Magnetic moments of Ba2VTeO6 (R-3m)

The starting structure is that of Ba2NiTeO6 (R-3m), with Ni replaced by V.

VASP relaxed the atoms and the lattice in PBE+U, with PBE PAW potentials (O, V_pv, Te, Ba_sv_GW), a 520 eV cutoff, Gaussian smearing of 0.05 eV, U = 3.25 eV on V d and 5×5×5 k-points along the computed cell's own vectors. r2SCAN was run once at that geometry, with no U, from the same starting spins. The spins are collinear and spin–orbit coupling is left out, so no moment has an orbital part. An atom's moment is the part within a sphere round it, so the atoms' moments needn't add up to the cell's. In a test, such moments on V to Ni lay typically 0.2 to 0.4 μB from measured ordered moments. In a test, a search of spin orders like the one below ended with antiparallel spins for three in four known antiferromagnets, and with parallel ones for seven in eight ferromagnets.

Computing times, on virtual CPUs of a shared Intel Xeon server
Method | k-points | Work | Runs | Total CPU time
PBE+U (VASP) | 5×5×5 | 1 cell of 20 atoms, relaxed | 6 | 3.4 h
r2SCAN (VASP) | 5×5×5 | 1 cell of 20 atoms, fixed geometry | 1 | 3.3 h
A total includes any relaxation, mostly from another method's geometry, and further runs for band edges, spin states, other properties or references, whose cells and meshes can differ.

The PBE+U formation energy is against the pure elements, each relaxed by the same method but with no U on V. It includes the fitted corrections of Wang et al. (2021) that the Materials Project uses: −0.687 eV for each O and −1.700 eV for each V. In a test on known compounds, such values lay typically 0.05 eV per atom from measured enthalpies, and over 0.18 in one case of ten. It doesn't show whether the crystal is stable against other compounds.

Property | Method and value
Net spin moment of the 20-atom cell | PBE+U gives 0.00 μB, r2SCAN gives 0.00 μB
Formation energy | PBE+U gives −2.475 eV/atom
Volume | PBE+U gives 14.96 Å³ per atom

In PBE+U the state given has antiparallel spins that cancel, and a gap at the computed k-points. Its spins started with sizes of 3 μB on V. The crystal was first relaxed from a start with parallel spins, and one other pattern of signs was then tried at that geometry. That lay 6 meV per atom of V below the first state, so it was relaxed in its turn and is the one given. The first had parallel spins, with a net moment of 6.00 μB for this cell. So small a difference leaves the true order open. The relaxation kept the symmetry of the atoms and their starting spins. Any distortions of under 0.02 Å were then averaged out.

The crystal is trigonal (R-3m). Its 20-atom cell in JSON:
{"lattice_angstrom": [[-5.9303, 0.0, 0.0], [2.9651, -5.1357, 0.0], [2.9651, 1.7119, 9.8234]], "species": ["O", "O", "O", "O", "O", "O", "O", "O", "O", "O", "O", "O", "V", "V", "Te", "Te", "Ba", "Ba", "Ba", "Ba"], "fractional": [[0.9254, 0.7337, 0.1172], [0.9254, 0.1918, 0.1172], [0.3835, 0.1918, 0.1172], [0.6165, 0.8082, 0.8828], [0.0746, 0.2663, 0.8828], [0.0746, 0.8082, 0.8828], [0.2333, 0.8456, 0.621], [0.2333, 0.3877, 0.621], [0.7667, 0.6123, 0.379], [0.7667, 0.1544, 0.379], [0.2246, 0.6123, 0.379], [0.7754, 0.3877, 0.621], [0.8122, 0.4061, 0.2184], [0.1878, 0.5939, 0.7816], [0.0, 0.5, 0.5], [0.0, 0.0, 0.0], [0.4334, 0.7167, 0.1501], [0.5666, 0.2833, 0.8499], [0.7473, 0.8736, 0.6209], [0.2527, 0.1264, 0.3791]]}

Spin moments in μB, in the same order of atoms:
PBE+U: 0.01 0.01 0.01 −0.01 −0.01 −0.01 0.01 0.01 −0.01 −0.01 −0.01 0.01 2.64 −2.64 0.00 0.00 0.00 0.00 0.00 0.00
r2SCAN: 0.01 0.01 0.01 −0.01 −0.01 −0.01 0.01 0.01 −0.01 −0.01 −0.01 0.01 2.55 −2.55 0.00 0.00 0.00 0.00 0.00 0.00